Relaxed structures: SrPdMnGe2

One point defect at a time was put into SrPdMnGe2: Pd-on-Ge antisite; Pd vacancy; Mn-on-Pd antisite. The perfect cell has 25 atoms. Its lattice was held, and the atoms relaxed.

SrPdMnGe2 (I-4m2), spin-polarized, relaxed in r2SCAN:
{"group": "I-4m2", "cell": {"a": 4.317, "c": 10.698}, "sites": [["Ge", "4e", 0, 0, 0.3764], ["Mn", "2c", 0, 0.5, 0.25], ["Pd", "2d", 0, 0.5, 0.75], ["Sr", "2a", 0, 0, 0]]}

A neutral Pd-on-Ge antisite in SrPdMnGe2 (I-4m2), 25-atom cell, spin-polarized, relaxed in r2SCAN:
25
Lattice="-2.1585 6.4754 -5.3492 6.4754 2.1585 5.3492 6.4754 2.1585 -5.3492" pbc="T T T"
Pd 4.343 6.456 -7.997
Mn 6.62 8.623 -8.04
Ge 4.391 8.64 -6.7
Pd 8.634 8.634 -6.368
Sr 2.158 6.475 -5.404
Sr 6.496 6.477 -5.34
Ge -0.019 4.305 -4.065
Ge 4.331 4.324 -4.056
Ge 8.62 4.31 -4.056
Ge 8.634 8.634 -3.923
Pd 2.152 4.295 -2.764
Pd 6.475 4.317 -2.693
Mn 4.172 6.487 -2.691
Mn 4.346 2.203 -2.648
Mn 8.605 6.431 -2.648
Pd 6.449 8.654 -2.648
Ge 6.402 6.47 -1.351
Ge 2.156 2.191 -1.341
Ge 10.795 6.443 -1.341
Sr 4.297 4.319 0.002
Sr 8.654 4.315 0.002
Sr 12.93 4.315 0.009
Ge 6.495 2.17 1.284
Pd 4.323 2.18 2.585
Mn 6.475 4.317 2.654

A neutral Pd-on-Ge antisite in SrPdMnGe2 (I-4m2), 25-atom cell, spin-polarized, relaxed in PBEsol:
25
Lattice="-2.1264 6.3793 -5.2607 6.3793 2.1264 5.2607 6.3793 2.1264 -5.2607" pbc="T T T"
Pd 4.288 6.366 -7.863
Mn 6.475 8.49 -7.907
Ge 4.293 8.516 -6.618
Pd 8.506 8.506 -6.25
Sr 2.126 6.379 -5.305
Sr 6.397 6.386 -5.262
Sr 10.614 10.625 -5.262
Ge -0.007 4.218 -3.965
Ge 4.267 4.246 -3.955
Ge 8.492 4.26 -3.955
Ge 8.506 8.506 -3.825
Pd 2.126 4.276 -2.709
Mn 4.275 2.163 -2.61
Pd 6.379 4.253 -2.65
Mn 8.483 6.342 -2.61
Mn 4.157 6.395 -2.647
Pd 6.344 8.519 -2.602
Ge 2.117 2.172 -1.37
Ge 10.641 6.334 -1.37
Ge 6.339 6.369 -1.357
Sr 8.533 4.248 -0.006
Sr 4.226 4.257 -0.006
Ge 6.386 2.161 1.296
Pd 4.253 2.103 2.552
Mn 6.379 4.253 2.602

A neutral Pd vacancy in SrPdMnGe2 (I-4m2), 25-atom cell, spin-polarized, relaxed in r2SCAN:
{"group": "I-4", "cell": {"a": 9.653, "c": 10.698}, "sites": [["Ge", "4e", 0, 0, 0.1236], ["Ge", "8g", 0.099, 0.3004, 0.629], ["Ge", "8g", 0.0994, 0.3007, 0.3801], ["Mn", "2c", 0, 0.5, 0.25], ["Mn", "8g", 0.1038, 0.8041, 0.7506], ["Pd", "8g", 0.0988, 0.7972, 0.25], ["Sr", "2b", 0, 0, 0.5], ["Sr", "8g", 0.0991, 0.3023, 0.9951]]}

A neutral Pd vacancy in SrPdMnGe2 (I-4m2), 25-atom cell, spin-polarized, relaxed in PBEsol:
{"group": "I-4", "cell": {"a": 9.51, "c": 10.521}, "sites": [["Ge", "4e", 0, 0, 0.3737], ["Ge", "8g", 0.0903, 0.3172, 0.1464], ["Ge", "8g", 0.0953, 0.3023, 0.8756], ["Mn", "2d", 0, 0.5, 0.75], ["Mn", "8g", 0.1061, 0.8087, 0.2496], ["Pd", "8g", 0.1058, 0.8011, 0.7497], ["Sr", "2a", 0, 0, 0], ["Sr", "8g", 0.1016, 0.3004, 0.4977]]}

A neutral Mn-on-Pd antisite in SrPdMnGe2 (I-4m2), 25-atom cell, spin-polarized, relaxed in r2SCAN:
{"group": "I-4", "cell": {"a": 9.653, "c": 10.698}, "sites": [["Ge", "4e", 0, 0, 0.3762], ["Ge", "8g", 0.0981, 0.299, 0.8745], ["Ge", "8g", 0.0984, 0.3026, 0.1197], ["Mn", "2c", 0, 0.5, 0.25], ["Mn", "2d", 0, 0.5, 0.75], ["Mn", "8g", 0.1, 0.802, 0.2503], ["Pd", "8g", 0.1058, 0.8022, 0.7506], ["Sr", "2a", 0, 0, 0], ["Sr", "8g", 0.1009, 0.2976, 0.5034]]}

A neutral Mn-on-Pd antisite in SrPdMnGe2 (I-4m2), 25-atom cell, spin-polarized, relaxed in PBEsol (doubtful):
{"group": "I-4", "cell": {"a": 9.51, "c": 10.521}, "sites": [["Ge", "4e", 0, 0, 0.3712], ["Ge", "8g", 0.0967, 0.3044, 0.1236], ["Ge", "8g", 0.0997, 0.2993, 0.871], ["Mn", "2c", 0, 0.5, 0.25], ["Mn", "2d", 0, 0.5, 0.75], ["Mn", "8g", 0.1001, 0.797, 0.2507], ["Pd", "8g", 0.1029, 0.8024, 0.7511], ["Sr", "2a", 0, 0, 0], ["Sr", "8g", 0.1005, 0.299, 0.5023]]}
